Relaxed structures: CaAl2

Hydrostatic pressure was applied to CaAl2. The atoms and the lattice relaxed at each pressure.

CaAl2 (Fd-3m), relaxed in PBEsol+D3 (GPAW):
{"group": "Fd-3m", "origin": 2, "cell": {"a": 7.895}, "sites": [["Al", "16d", 0, 0, 0.5], ["Ca", "8a", 0.125, 0.125, 0.125]]}

CaAl2 (Fd-3m), relaxed in PBE+D4 (CP2K):
{"group": "Fd-3m", "origin": 2, "cell": {"a": 7.942}, "sites": [["Al", "16d", 0, 0, 0.5], ["Ca", "8a", 0.125, 0.125, 0.125]]}

CaAl2 (Fd-3m), at 0.5 GPa, relaxed in PBEsol+D3 (GPAW):
{"group": "Fd-3m", "origin": 2, "cell": {"a": 7.874}, "sites": [["Al", "16d", 0, 0, 0.5], ["Ca", "8a", 0.125, 0.125, 0.125]]}

CaAl2 (Fd-3m), at 0.5 GPa, relaxed in LAK (VASP):
{"group": "Fd-3m", "origin": 2, "cell": {"a": 7.954}, "sites": [["Al", "16d", 0, 0, 0.5], ["Ca", "8a", 0.125, 0.125, 0.125]]}

CaAl2 (Fd-3m), at 1 GPa, relaxed in PBEsol+D3 (GPAW):
{"group": "Fd-3m", "origin": 2, "cell": {"a": 7.853}, "sites": [["Al", "16d", 0, 0, 0.5], ["Ca", "8a", 0.125, 0.125, 0.125]]}

CaAl2 (Fd-3m), at 1 GPa, relaxed in LAK (VASP):
{"group": "Fd-3m", "origin": 2, "cell": {"a": 7.938}, "sites": [["Al", "16d", 0, 0, 0.5], ["Ca", "8a", 0.125, 0.125, 0.125]]}

CaAl2 (Fd-3m), at 2 GPa, relaxed in PBEsol+D3 (GPAW):
{"group": "Fd-3m", "origin": 2, "cell": {"a": 7.813}, "sites": [["Al", "16d", 0, 0, 0.5], ["Ca", "8a", 0.125, 0.125, 0.125]]}

CaAl2 (Fd-3m), at 2 GPa, relaxed in LAK (VASP):
{"group": "Fd-3m", "origin": 2, "cell": {"a": 7.906}, "sites": [["Al", "16d", 0, 0, 0.5], ["Ca", "8a", 0.125, 0.125, 0.125]]}

CaAl2 (Fd-3m), at 2 GPa, relaxed in PBE+D4 (CP2K):
{"group": "Fd-3m", "origin": 2, "cell": {"a": 7.853}, "sites": [["Al", "16d", 0, 0, 0.5], ["Ca", "8a", 0.125, 0.125, 0.125]]}
